Trigonal Hf2Zr2C3 from first principles

The starting structure is that of Hf4N3 (R3m), with N replaced by C and half of the Hf replaced by Zr in one ordered arrangement.

We optimised the atoms and lattice with plane-wave PBEsol in VASP, keeping the symmetry. For comparison we relaxed it with the machine-learned potential PET-MAD-S 1.6.

Computing times, on virtual CPUs of a shared server
Method | k-points | One run
PBEsol (VASP) | 13×13×13 | 2.2 min on 8 CPUs
PET-MAD-S 1.6 | n/a | under 1 s on 1 CPU
One run is the wall time to compute the 7-atom cell from scratch, at fixed geometry with those k-points, plus any analysis of its bands, orbitals and charges, which differs between methods.

The density of states is a broadened average over interpolated bands, and can be 20% or more from the value at the Fermi level itself. The formation energy's elemental references include diamond-cubic C.

The crystal is trigonal (R3m). Its primitive cell in extended XYZ format, in Å:
7
Lattice="3.2877 0 0 1.6438 2.8472 0 0 -1.8982 10.6551" pbc="T T T"
C 1.644 -0.949 5.364
C 1.644 0.949 10.612
C 3.288 0 2.692
Zr 1.644 -0.949 9.466
Zr 3.288 0 6.541
Hf 3.288 1.898 1.388
Hf 1.644 0.949 3.948

At 0 K, PET-MAD-S 1.6 finds no imaginary vibration in a supercell of 28 atoms.

Formation energy (eV/atom): PBEsol gives −0.854, PET-MAD-S 1.6 gives −0.920
Bulk modulus (GPa): PET-MAD-S 1.6 gives 134
Density of states within 0.4 eV of E_F (states/eV per atom): PBEsol gives 0.37